Relaxed structures: CsLaAsCl

In CsLaAsCl, one Cl atom in 7 was replaced by S, Se or Br. All runs used one cell of 28 atoms, in which the atoms and the lattice relaxed.

S substituting for Cl in CsLaAsCl (R3m), 1 in 7, spin-polarized, relaxed in PBEsol (VASP):
{"group": "R3", "cell": {"a": 11.699, "c": 24.435}, "sites": [["As", "3a", 0, 0, 0.0876], ["As", "9b", 0.048, 0.8063, 0.7541], ["As", "9b", 0.1378, 0.4291, 0.0856], ["Cl", "9b", 0.0435, 0.8086, 0.29], ["Cl", "9b", 0.1475, 0.4316, 0.6236], ["Cs", "3a", 0, 0, 0.8539], ["Cs", "9b", 0.0448, 0.812, 0.5228], ["Cs", "9b", 0.1401, 0.4271, 0.8547], ["La", "3a", 0, 0, 0.364], ["La", "9b", 0.0508, 0.8121, 0.0311], ["La", "9b", 0.1517, 0.4397, 0.3602], ["S", "3a", 0, 0, 0.6283]]}

Se substituting for Cl in CsLaAsCl (R3m), 1 in 7, spin-polarized, relaxed in PBEsol (VASP):
{"group": "R3", "cell": {"a": 11.717, "c": 24.562}, "sites": [["As", "3a", 0, 0, 0.9122], ["As", "9b", 0.045, 0.2379, 0.5807], ["As", "9b", 0.1415, 0.716, 0.913], ["Cl", "9b", 0.047, 0.2335, 0.0426], ["Cl", "9b", 0.1424, 0.7096, 0.376], ["Cs", "3a", 0, 0, 0.1465], ["Cs", "9b", 0.0452, 0.2391, 0.8119], ["Cs", "9b", 0.1418, 0.7135, 0.1448], ["La", "3a", 0, 0, 0.6358], ["La", "9b", 0.0472, 0.2314, 0.3052], ["La", "9b", 0.1448, 0.7157, 0.6356], ["Se", "3a", 0, 0, 0.376]]}

Br substituting for Cl in CsLaAsCl (R3m), 1 in 7, relaxed in PBEsol (VASP):
{"group": "R3", "cell": {"a": 11.772, "c": 24.488}, "sites": [["As", "3a", 0, 0, 0.342], ["As", "9b", 0.0499, 0.2386, 0.0082], ["As", "9b", 0.1442, 0.715, 0.3429], ["Br", "3a", 0, 0, 0.8086], ["Cl", "9b", 0.0457, 0.2366, 0.4711], ["Cl", "9b", 0.1439, 0.7138, 0.8042], ["Cs", "3a", 0, 0, 0.5751], ["Cs", "9b", 0.0472, 0.2377, 0.2411], ["Cs", "9b", 0.1388, 0.7161, 0.5753], ["La", "3a", 0, 0, 0.0634], ["La", "9b", 0.0488, 0.2416, 0.7302], ["La", "9b", 0.1426, 0.7135, 0.0641]]}
